Relaxed structures: PtCo7Si3Ge

One point defect at a time was put into PtCo7Si3Ge: Si vacancy (site 2 of 3); B interstitial. The perfect cell has 24 atoms. Its lattice was held, and the atoms relaxed.

PtCo7Si3Ge (Pm), spin-polarized, relaxed in r2SCAN:
{"group": "Pm", "cell": {"a": 5.037, "b": 3.764, "c": 7.108, "beta": 90.38}, "sites": [["Co", "1a", 0.3278, 0, 0.0582], ["Co", "1a", 0.8269, 0, 0.4357], ["Co", "1a", 0.9702, 0, 0.7897], ["Co", "1b", 0.0299, 0.5, 0.2181], ["Co", "1b", 0.1653, 0.5, 0.5711], ["Co", "1b", 0.5417, 0.5, 0.2758], ["Co", "1b", 0.6775, 0.5, 0.9401], ["Ge", "1a", 0.2811, 0, 0.381], ["Pt", "1a", 0.4723, 0, 0.714], ["Si", "1a", 0.788, 0, 0.11], ["Si", "1b", 0.1915, 0.5, 0.9085], ["Si", "1b", 0.7278, 0.5, 0.5978]]}

PtCo7Si3Ge (Pm), spin-polarized, relaxed in PBEsol:
{"group": "Pm", "cell": {"a": 4.983, "b": 3.726, "c": 7.111, "beta": 90.52}, "sites": [["Co", "1a", 0.3276, 0, 0.0617], ["Co", "1a", 0.8265, 0, 0.4323], ["Co", "1a", 0.9673, 0, 0.7899], ["Co", "1b", 0.0322, 0.5, 0.2149], ["Co", "1b", 0.1681, 0.5, 0.5699], ["Co", "1b", 0.5431, 0.5, 0.2801], ["Co", "1b", 0.6759, 0.5, 0.9384], ["Ge", "1a", 0.2852, 0, 0.3817], ["Pt", "1a", 0.4689, 0, 0.7164], ["Si", "1a", 0.79, 0, 0.1088], ["Si", "1b", 0.1868, 0.5, 0.9062], ["Si", "1b", 0.7285, 0.5, 0.5996]]}

A neutral Si vacancy (site 2 of 3) in PtCo7Si3Ge (Pm), 24-atom cell, spin-polarized, relaxed in r2SCAN:
23
Lattice="-5.0374 3.7638 -0.0163 5.0374 3.7638 0.0163 -0.0238 -3.7638 -7.1078" pbc="T T T"
Co -1.601 -0.319 -6.786
Co 3.436 0.319 -6.769
Si -3.957 -0.008 -6.294
Si 1.081 0.008 -6.278
Co -0.155 -1.882 -5.508
Co -0.208 1.882 -5.548
Co -2.676 1.882 -5.211
Co 2.242 1.882 -5.161
Ge -1.451 -0.061 -4.396
Ge -1.451 3.825 -4.396
Co 0.844 0.009 -4.003
Co 0.844 3.755 -4.003
Co -0.971 1.882 -3.066
Si -3.441 1.882 -2.992
Co 4.417 1.882 -2.889
Si 1.243 1.882 -2.804
Pt 2.646 3.692 -2.021
Pt -2.391 3.835 -2.037
Co 0.11 0.149 -1.46
Co 0.11 3.614 -1.46
Si -1.046 5.646 -0.604
Co 1.341 5.646 -0.577
Co 1.692 1.882 -0.36

A neutral Si vacancy (site 2 of 3) in PtCo7Si3Ge (Pm), 24-atom cell, spin-polarized, relaxed in PBEsol:
23
Lattice="-4.9825 3.7255 -0.0224 4.9825 3.7255 0.0224 -0.032 -3.7255 -7.1111" pbc="T T T"
Co -1.61 -0.131 -6.725
Co 3.372 0.131 -6.702
Si -3.999 0.027 -6.385
Si 0.983 -0.027 -6.362
Co -0.185 -1.863 -5.56
Co -0.171 1.863 -5.57
Co -2.705 1.863 -5.187
Co 2.25 1.863 -5.119
Ge -1.462 -0.007 -4.409
Ge -1.462 3.733 -4.409
Co 0.849 0.003 -4.026
Co 0.849 3.723 -4.026
Co -0.879 1.863 -3.1
Co 4.145 1.863 -3.04
Si -3.622 1.863 -2.834
Si 1.297 1.863 -2.76
Pt -2.33 3.701 -2.006
Pt 2.652 3.75 -1.984
Co 0.137 0.023 -1.501
Co 0.137 3.702 -1.501
Si -0.947 5.588 -0.644
Co 1.655 1.863 -0.425
Co 1.594 5.588 -0.389

A neutral B interstitial in PtCo7Si3Ge (Pm), 24-atom cell, spin-polarized, relaxed in r2SCAN:
25
Lattice="-5.0374 3.7638 -0.0163 5.0374 3.7638 0.0163 -0.0238 -3.7638 -7.1078" pbc="T T T"
Co -1.632 -0.014 -6.697
Co 3.406 -0.047 -6.681
B -1.894 1.851 -6.53
Si -3.983 -0.035 -6.329
Si 1.054 -0.026 -6.312
Co -0.206 -1.913 -5.604
Co -0.155 1.851 -5.58
Co 2.309 1.851 -5.133
Co -2.841 1.851 -4.968
Ge -1.419 -0.035 -4.398
Ge -1.419 3.738 -4.398
Co 0.866 -0.033 -4.019
Co 0.866 3.735 -4.019
Co -0.786 1.851 -3.074
Co 4.185 1.851 -3.107
Si 1.43 1.851 -2.883
Si -3.71 1.851 -2.766
Pt -2.325 3.728 -2.056
Pt 2.713 3.738 -2.039
Co 0.225 0.041 -1.524
Co 0.225 3.662 -1.524
Si -0.596 5.615 -0.891
Si -0.961 1.851 -0.717
Co 1.55 1.851 -0.436
Co 1.698 5.615 -0.413

A neutral B interstitial in PtCo7Si3Ge (Pm), 24-atom cell, spin-polarized, relaxed in PBEsol:
25
Lattice="-4.9825 3.7255 -0.0224 4.9825 3.7255 0.0224 -0.032 -3.7255 -7.1111" pbc="T T T"
Co -1.63 -0.045 -6.695
Co 3.353 -0.016 -6.672
B -1.884 1.832 -6.495
Si -3.96 -0.033 -6.349
Si 1.023 -0.027 -6.326
Co -0.197 -1.893 -5.629
Co -0.169 1.832 -5.581
Co 2.279 1.832 -5.119
Co -2.823 1.832 -4.941
Ge -1.427 -0.033 -4.399
Ge -1.427 3.698 -4.399
Co 0.846 -0.026 -4.035
Co 0.846 3.691 -4.035
Co -0.777 1.832 -3.071
Co 4.154 1.832 -3.122
Si 1.418 1.832 -2.89
Si -3.658 1.832 -2.756
Pt -2.291 3.699 -2.05
Pt 2.691 3.692 -2.027
Co 0.227 0.024 -1.519
Co 0.227 3.64 -1.519
Si -0.634 5.558 -0.902
Si -0.927 1.832 -0.731
Co 1.569 1.832 -0.462
Co 1.675 5.558 -0.416
